Relaxed structures: Ga3AlP2As2

Shear strain was applied to Ga3AlP2As2 between [010] and [001]. The strain is the decrease of the right angle between them, in hundredths of a radian. Indices refer to the conventional cell of the ordered crystal (Fmm2). On the tetragonal axes of the simpler crystal in which Al and Ga aren't told apart, [001] is of the type <001> and [010] is of the type <100>. Only the atoms relaxed in the strained cells.

Ga3AlP2As2 (Fmm2), relaxed in LDA (GPAW):
{"group": "Fmm2", "cell": {"a": 7.822, "b": 7.824, "c": 11.069}, "sites": [["Al", "4a", 0, 0, 0.995], ["As", "8c", 0, 0.249, 0.1248], ["Ga", "4a", 0, 0, 0.4967], ["Ga", "8b", 0.25, 0.25, 0.254], ["P", "8d", 0.2499, 0, 0.3754]]}

Ga3AlP2As2 (Fmm2), relaxed in WC (SIESTA):
{"group": "Fmm2", "cell": {"a": 7.905, "b": 7.908, "c": 11.191}, "sites": [["Al", "4a", 0, 0, 0.005], ["As", "8d", 0.2494, 0, 0.8751], ["Ga", "4a", 0, 0, 0.5041], ["Ga", "8b", 0.25, 0.25, 0.2455], ["P", "8c", 0, 0.2497, 0.6248]]}

Ga3AlP2As2 (Fmm2), +1.8% shear strain between [010] and [001], relaxed in r2SCAN (our DFT code):
{"group": "Cm", "cell": {"a": 7.867, "b": 7.865, "c": 6.757, "beta": 124.56}, "sites": [["Al", "2a", 0.4941, 0.5, 0.9906], ["As", "4b", 0.1262, 0.2496, 0.2499], ["Ga", "2a", 0.4951, 0, 0.9924], ["Ga", "4b", 0.0037, 0.2499, 0.5084], ["P", "2a", 0.125, 0.5, 0.75], ["P", "2a", 0.1262, 0, 0.7503]]}

Ga3AlP2As2 (Fmm2), +1.8% shear strain between [010] and [001], relaxed in PBEsol (our DFT code):
{"group": "Cm", "cell": {"a": 7.854, "b": 7.85, "c": 6.746, "beta": 124.56}, "sites": [["Al", "2a", 0.4937, 0.5, 0.9901], ["As", "4b", 0.1264, 0.2498, 0.2501], ["Ga", "2a", 0.4948, 0, 0.9922], ["Ga", "4b", 0.0039, 0.2499, 0.5088], ["P", "2a", 0.1245, 0.5, 0.7498], ["P", "2a", 0.1265, 0, 0.7502]]}

Ga3AlP2As2 (Fmm2), +1.8% shear strain between [010] and [001], relaxed in LDA (GPAW):
{"group": "Cm", "cell": {"a": 7.823, "b": 7.824, "c": 6.72, "beta": 124.56}, "sites": [["Al", "2a", 0.4937, 0.5, 0.9901], ["As", "4b", 0.1261, 0.249, 0.2495], ["Ga", "2a", 0.4954, 0, 0.9934], ["Ga", "4b", 0.0034, 0.2499, 0.508], ["P", "2a", 0.1257, 0.5, 0.7505], ["P", "2a", 0.1261, 0, 0.7509]]}

Ga3AlP2As2 (Fmm2), +1.8% shear strain between [010] and [001], relaxed in WC (SIESTA):
{"group": "Cm", "cell": {"a": 7.908, "b": 7.905, "c": 6.793, "beta": 124.56}, "sites": [["Al", "2a", 0.4935, 0.5, 0.9899], ["As", "4b", 0.1262, 0.2494, 0.2497], ["Ga", "2a", 0.4947, 0, 0.992], ["Ga", "4b", 0.004, 0.2499, 0.509], ["P", "2a", 0.1252, 0.5, 0.7502], ["P", "2a", 0.1261, 0, 0.7506]]}

Ga3AlP2As2 (Fmm2), +3.6% shear strain between [010] and [001], relaxed in r2SCAN (our DFT code):
{"group": "Cm", "cell": {"a": 7.868, "b": 7.865, "c": 6.7, "beta": 123.87}, "sites": [["Al", "2a", 0.4929, 0.5, 0.9908], ["As", "4b", 0.1273, 0.2496, 0.2497], ["Ga", "2a", 0.494, 0, 0.9925], ["Ga", "4b", 0.0032, 0.2499, 0.5085], ["P", "2a", 0.1254, 0.5, 0.7498], ["P", "2a", 0.1267, 0, 0.7504]]}

Ga3AlP2As2 (Fmm2), +3.6% shear strain between [010] and [001], relaxed in PBEsol (our DFT code):
{"group": "Cm", "cell": {"a": 7.855, "b": 7.85, "c": 6.689, "beta": 123.87}, "sites": [["Al", "2a", 0.4923, 0.5, 0.9902], ["As", "4b", 0.1277, 0.2498, 0.2499], ["Ga", "2a", 0.4936, 0, 0.9923], ["Ga", "4b", 0.0034, 0.2498, 0.5089], ["P", "2a", 0.1248, 0.5, 0.7495], ["P", "2a", 0.127, 0, 0.7503]]}

Ga3AlP2As2 (Fmm2), +3.6% shear strain between [010] and [001], relaxed in LDA (GPAW):
{"group": "Cm", "cell": {"a": 7.824, "b": 7.824, "c": 6.662, "beta": 123.87}, "sites": [["Al", "2a", 0.4924, 0.5, 0.9902], ["As", "4b", 0.1274, 0.249, 0.2494], ["Ga", "2a", 0.4942, 0, 0.9935], ["Ga", "4b", 0.0029, 0.2498, 0.5081], ["P", "2a", 0.1261, 0.5, 0.7502], ["P", "2a", 0.1267, 0, 0.7511]]}

Ga3AlP2As2 (Fmm2), +3.6% shear strain between [010] and [001], relaxed in WC (SIESTA):
{"group": "Cm", "cell": {"a": 7.909, "b": 7.905, "c": 6.735, "beta": 123.86}, "sites": [["Al", "2a", 0.4922, 0.5, 0.99], ["As", "4b", 0.1275, 0.2494, 0.2496], ["Ga", "2a", 0.4935, 0, 0.9921], ["Ga", "4b", 0.0035, 0.2498, 0.5091], ["P", "2a", 0.1256, 0.5, 0.75], ["P", "2a", 0.1266, 0, 0.7507]]}

Ga3AlP2As2 (Fmm2), +5.4% shear strain between [010] and [001], relaxed in r2SCAN (our DFT code):
{"group": "Cm", "cell": {"a": 7.869, "b": 7.865, "c": 6.642, "beta": 123.17}, "sites": [["Al", "2a", 0.4918, 0.5, 0.9909], ["As", "4b", 0.1284, 0.2496, 0.2495], ["Ga", "2a", 0.493, 0, 0.9927], ["Ga", "4b", 0.0027, 0.2498, 0.5087], ["P", "2a", 0.1258, 0.5, 0.7496], ["P", "2a", 0.1272, 0, 0.7505]]}

Ga3AlP2As2 (Fmm2), +5.4% shear strain between [010] and [001], relaxed in PBEsol (our DFT code):
{"group": "Cm", "cell": {"a": 7.857, "b": 7.85, "c": 6.631, "beta": 123.17}, "sites": [["Al", "2a", 0.491, 0.5, 0.9904], ["As", "4b", 0.1289, 0.2498, 0.2497], ["Ga", "2a", 0.4925, 0, 0.9925], ["Ga", "4b", 0.003, 0.2497, 0.509], ["P", "2a", 0.1251, 0.5, 0.7492], ["P", "2a", 0.1275, 0, 0.7505]]}

Ga3AlP2As2 (Fmm2), +5.4% shear strain between [010] and [001], relaxed in LDA (GPAW):
{"group": "Cm", "cell": {"a": 7.825, "b": 7.824, "c": 6.605, "beta": 123.17}, "sites": [["Al", "2a", 0.4911, 0.5, 0.9904], ["As", "4b", 0.1287, 0.249, 0.2491], ["Ga", "2a", 0.4931, 0, 0.9937], ["Ga", "4b", 0.0024, 0.2497, 0.5083], ["P", "2a", 0.1265, 0.5, 0.7499], ["P", "2a", 0.1272, 0, 0.7512]]}

Ga3AlP2As2 (Fmm2), +5.4% shear strain between [010] and [001], relaxed in TM (VASP):
{"group": "Cm", "cell": {"a": 7.845, "b": 7.836, "c": 6.615, "beta": 123.21}, "sites": [["Al", "2a", 0.4918, 0.5, 0.99], ["As", "4b", 0.1281, 0.2494, 0.2495], ["Ga", "2a", 0.4939, 0, 0.9927], ["Ga", "4b", 0.0016, 0.2498, 0.509], ["P", "2a", 0.1269, 0.5, 0.7496], ["P", "2a", 0.1282, 0, 0.7508]]}

Ga3AlP2As2 (Fmm2), +5.4% shear strain between [010] and [001], relaxed in WC (SIESTA):
{"group": "Cm", "cell": {"a": 7.911, "b": 7.905, "c": 6.677, "beta": 123.17}, "sites": [["Al", "2a", 0.491, 0.5, 0.9903], ["As", "4b", 0.1287, 0.2494, 0.2493], ["Ga", "2a", 0.4924, 0, 0.9922], ["Ga", "4b", 0.0031, 0.2497, 0.5092], ["P", "2a", 0.126, 0.5, 0.7497], ["P", "2a", 0.1271, 0, 0.7508]]}
